Computed properties of Sr4Cu3NiGe2Si2 (Fmm2)

This crystal was modelled from Sr2Rh2GeSi (P4mm) by replacing Rh by Ni, then replacing 75% of the Ni by Cu in an ordered pattern.

The geometry is from r2SCAN (VASP, 500 eV cutoff) under symmetry constraints. Values from PBEsol (Quantum ESPRESSO), the machine-learned potential MACE-MPA-0 and optPBE-vdW (VASP) follow a separate relaxation.

Computing times, on virtual CPUs of a shared Intel Xeon server
Method | k-points | One run
r2SCAN (VASP) | 5×5×5 | not given
r2SCAN (GPAW) | 5×5×5 | 33 min on 8 CPUs
PBEsol (Quantum ESPRESSO) | 5×5×5 | not given
optPBE-vdW (VASP) | 5×5×5 | not given
MACE-MPA-0 | n/a | under 1 s on 1 CPU
One run is the wall time to compute the 12-atom cell from scratch, at fixed geometry with those k-points, plus any analysis of its bands, orbitals and charges, which differs between methods.

The cell's proportions changed by 28% as it relaxed. The properties listed below are for a state with no moment on Ni. optPBE-vdW is a nonlocal van der Waals functional whose exchange was fitted to molecular dimers. The density of states is a broadened average over interpolated bands, and can be 20% or more from the value at the Fermi level itself.

The crystal is orthorhombic (Fmm2). Its primitive cell in POSCAR format:
Sr4Cu3NiGe2Si2
1.0
4.3008 -4.3082 0
4.3008 4.3082 0
-4.3008 0 7.077
Si Ge Sr Cu Ni
2 2 4 3 1
Direct
0.4219 0.9219 0.8575
0.9356 0.4356 0.8575
0.2507 0.2629 0.5136
0.7629 0.7507 0.5136
0.0025 0.0085 0.011
0.5085 0.5025 0.011
0.1887 0.6887 0.3715
0.6828 0.1828 0.3715
0.098 0.098 0.696
0.598 0.598 0.696
0.5982 0.0982 0.6964
0.098 0.598 0.6959

Property | r2SCAN | PBEsol | MACE-MPA-0 | optPBE-vdW
Formation energy (eV/atom) | −0.402 | −0.404 | −0.363 | n/a
Volume per atom (Å³) | 21.85 | 21.16 | 22.54 | 22.34
Bulk modulus (GPa) | n/a | n/a | 37 | n/a
Density of states within 0.4 eV of E_F (states/eV per atom) | 0.55 | 0.58 | n/a | 0.61

It has no band gap in r2SCAN.

At 0 K, MACE-MPA-0 finds no imaginary vibration in a supercell of 48 atoms.